Relaxed structures: NdIrSb

Hydrostatic pressure was applied to NdIrSb. The atoms and the lattice relaxed at each pressure.

NdIrSb (I41md), spin-polarized, relaxed in r2SCAN (VASP):
{"group": "I4_1md", "cell": {"a": 4.193, "c": 16.584}, "sites": [["Ir", "4a", 0, 0, 0.5759], ["Nd", "4a", 0, 0, 0.0137], ["Sb", "4a", 0, 0, 0.4202]]}

NdIrSb (I41md), spin-polarized, relaxed in MS-B86bl (VASP):
{"group": "I4_1md", "cell": {"a": 4.183, "c": 16.438}, "sites": [["Ir", "4a", 0, 0, 0.5769], ["Nd", "4a", 0, 0, 0.0126], ["Sb", "4a", 0, 0, 0.4204]]}

NdIrSb (I41md), at 3 GPa, spin-polarized, relaxed in MS-B86bl (VASP):
{"group": "I4_1md", "cell": {"a": 4.134, "c": 16.376}, "sites": [["Ir", "4a", 0, 0, 0.5769], ["Nd", "4a", 0, 0, 0.0123], ["Sb", "4a", 0, 0, 0.4206]]}
